Relaxed structures: Ti2IrPtNi2Al2

In Ti2IrPtNi2Al2, every Al atom was replaced by Zn, Ga or Tl. Each began in the structure of Ti2IrPtNi2Al2, and the atoms and the lattice relaxed within its symmetry.

Ti2IrPtNi2Al2 (P-4m2), unstable to distortion according to a learned potential, relaxed in PBEsol (our DFT code):
{"group": "P-4m2", "cell": {"a": 4.258, "c": 5.98}, "sites": [["Al", "2g", 0, 0.5, 0.7503], ["Ir", "1b", 0.5, 0.5, 0], ["Ni", "1a", 0, 0, 0], ["Ni", "1c", 0.5, 0.5, 0.5], ["Pt", "1d", 0, 0, 0.5], ["Ti", "2g", 0, 0.5, 0.2456]]}

Ti2IrPtNi2Al2 (P-4m2), unstable to distortion according to a learned potential, relaxed in SOGGA (VASP):
{"group": "P-4m2", "cell": {"a": 4.245, "c": 5.973}, "sites": [["Al", "2g", 0, 0.5, 0.7502], ["Ir", "1b", 0.5, 0.5, 0], ["Ni", "1a", 0, 0, 0], ["Ni", "1c", 0.5, 0.5, 0.5], ["Pt", "1d", 0, 0, 0.5], ["Ti", "2g", 0, 0.5, 0.2458]]}

Ti2IrPtNi2Al2 (P-4m2), unstable to distortion according to a learned potential, relaxed in HSE06 (our DFT code):
{"group": "P-4m2", "cell": {"a": 4.254, "c": 6.028}, "sites": [["Al", "2g", 0, 0.5, 0.7511], ["Ir", "1b", 0.5, 0.5, 0], ["Ni", "1a", 0, 0, 0], ["Ni", "1c", 0.5, 0.5, 0.5], ["Pt", "1d", 0, 0, 0.5], ["Ti", "2g", 0, 0.5, 0.2447]]}

Ti2IrPtNi2Zn2 (P-4m2), unstable to distortion according to a learned potential, relaxed in PBEsol (our DFT code):
{"group": "P-4m2", "cell": {"a": 4.31, "c": 5.746}, "sites": [["Ir", "1b", 0.5, 0.5, 0], ["Ni", "1a", 0, 0, 0], ["Ni", "1c", 0.5, 0.5, 0.5], ["Pt", "1d", 0, 0, 0.5], ["Ti", "2g", 0, 0.5, 0.2455], ["Zn", "2g", 0, 0.5, 0.75]]}

Ti2IrPtNi2Zn2 (P-4m2), unstable to distortion according to a learned potential, relaxed in SOGGA (VASP):
{"group": "P-4m2", "cell": {"a": 4.291, "c": 5.749}, "sites": [["Ir", "1b", 0.5, 0.5, 0], ["Ni", "1a", 0, 0, 0], ["Ni", "1c", 0.5, 0.5, 0.5], ["Pt", "1d", 0, 0, 0.5], ["Ti", "2g", 0, 0.5, 0.2456], ["Zn", "2g", 0, 0.5, 0.75]]}

Ti2IrPtNi2Zn2 (P-4m2), unstable to distortion according to a learned potential, relaxed in HSE06 (our DFT code):
{"group": "P-4m2", "cell": {"a": 4.351, "c": 5.726}, "sites": [["Ir", "1b", 0.5, 0.5, 0], ["Ni", "1a", 0, 0, 0], ["Ni", "1c", 0.5, 0.5, 0.5], ["Pt", "1d", 0, 0, 0.5], ["Ti", "2g", 0, 0.5, 0.2443], ["Zn", "2g", 0, 0.5, 0.7493]]}

Ti2IrPtNi2Ga2 (P-4m2), unstable to distortion according to a learned potential, relaxed in PBEsol (our DFT code):
{"group": "P-4m2", "cell": {"a": 4.369, "c": 5.686}, "sites": [["Ga", "2g", 0, 0.5, 0.7507], ["Ir", "1b", 0.5, 0.5, 0], ["Ni", "1a", 0, 0, 0], ["Ni", "1c", 0.5, 0.5, 0.5], ["Pt", "1d", 0, 0, 0.5], ["Ti", "2g", 0, 0.5, 0.2467]]}

Ti2IrPtNi2Ga2 (P-4m2), unstable to distortion according to a learned potential, relaxed in SOGGA (VASP):
{"group": "P-4m2", "cell": {"a": 4.338, "c": 5.715}, "sites": [["Ga", "2g", 0, 0.5, 0.7506], ["Ir", "1b", 0.5, 0.5, 0], ["Ni", "1a", 0, 0, 0], ["Ni", "1c", 0.5, 0.5, 0.5], ["Pt", "1d", 0, 0, 0.5], ["Ti", "2g", 0, 0.5, 0.2468]]}

Ti2IrPtNi2Ga2 (P-4m2), unstable to distortion according to a learned potential, relaxed in HSE06 (our DFT code):
{"group": "P-4m2", "cell": {"a": 4.387, "c": 5.696}, "sites": [["Ga", "2g", 0, 0.5, 0.7505], ["Ir", "1b", 0.5, 0.5, 0], ["Ni", "1a", 0, 0, 0], ["Ni", "1c", 0.5, 0.5, 0.5], ["Pt", "1d", 0, 0, 0.5], ["Ti", "2g", 0, 0.5, 0.2456]]}

Ti2IrPtNi2Tl2 (P-4m2), unstable to distortion according to a learned potential, relaxed in PBEsol (our DFT code):
{"group": "P-4m2", "cell": {"a": 4.601, "c": 5.834}, "sites": [["Ir", "1b", 0.5, 0.5, 0], ["Ni", "1a", 0, 0, 0], ["Ni", "1c", 0.5, 0.5, 0.5], ["Pt", "1d", 0, 0, 0.5], ["Ti", "2g", 0, 0.5, 0.2433], ["Tl", "2g", 0, 0.5, 0.7477]]}

Ti2IrPtNi2Tl2 (P-4m2), unstable to distortion according to a learned potential, relaxed in SOGGA (VASP):
{"group": "P-4m2", "cell": {"a": 4.575, "c": 5.842}, "sites": [["Ir", "1b", 0.5, 0.5, 0], ["Ni", "1a", 0, 0, 0], ["Ni", "1c", 0.5, 0.5, 0.5], ["Pt", "1d", 0, 0, 0.5], ["Ti", "2g", 0, 0.5, 0.2436], ["Tl", "2g", 0, 0.5, 0.7478]]}

Ti2IrPtNi2Tl2 (P-4m2), unstable to distortion according to a learned potential, relaxed in HSE06 (our DFT code):
{"group": "P-4m2", "cell": {"a": 4.598, "c": 5.894}, "sites": [["Ir", "1b", 0.5, 0.5, 0], ["Ni", "1a", 0, 0, 0], ["Ni", "1c", 0.5, 0.5, 0.5], ["Pt", "1d", 0, 0, 0.5], ["Ti", "2g", 0, 0.5, 0.2419], ["Tl", "2g", 0, 0.5, 0.7476]]}

Ti2IrPtNi2Ga2 (P-4m2), held on the lattice of Ti2IrPtNi2Al2, relaxed in r2SCAN (our DFT code):
{"group": "P-4m2", "cell": {"a": 4.277, "c": 5.993}, "sites": [["Ga", "2g", 0, 0.5, 0.7503], ["Ir", "1b", 0.5, 0.5, 0], ["Ni", "1a", 0, 0, 0], ["Ni", "1c", 0.5, 0.5, 0.5], ["Pt", "1d", 0, 0, 0.5], ["Ti", "2g", 0, 0.5, 0.2456]]}

Ti2IrPtNi2Ga2 (P-4m2), held on the lattice of Ti2IrPtNi2Al2, relaxed in PBEsol (our DFT code):
{"group": "P-4m2", "cell": {"a": 4.257, "c": 5.982}, "sites": [["Ga", "2g", 0, 0.5, 0.7501], ["Ir", "1b", 0.5, 0.5, 0], ["Ni", "1a", 0, 0, 0], ["Ni", "1c", 0.5, 0.5, 0.5], ["Pt", "1d", 0, 0, 0.5], ["Ti", "2g", 0, 0.5, 0.2455]]}

Ti2IrPtNi2Ga2 (P-4m2), held on the lattice of Ti2IrPtNi2Al2, relaxed in SOGGA (VASP):
{"group": "P-4m2", "cell": {"a": 4.246, "c": 5.971}, "sites": [["Ga", "2g", 0, 0.5, 0.7501], ["Ir", "1b", 0.5, 0.5, 0], ["Ni", "1a", 0, 0, 0], ["Ni", "1c", 0.5, 0.5, 0.5], ["Pt", "1d", 0, 0, 0.5], ["Ti", "2g", 0, 0.5, 0.2458]]}

Ti2IrPtNi2Ga2 (P-4m2), held on the lattice of Ti2IrPtNi2Al2, relaxed in HSE06 (our DFT code):
{"group": "P-4m2", "cell": {"a": 4.255, "c": 6.027}, "sites": [["Ga", "2g", 0, 0.5, 0.7508], ["Ir", "1b", 0.5, 0.5, 0], ["Ni", "1a", 0, 0, 0], ["Ni", "1c", 0.5, 0.5, 0.5], ["Pt", "1d", 0, 0, 0.5], ["Ti", "2g", 0, 0.5, 0.2445]]}
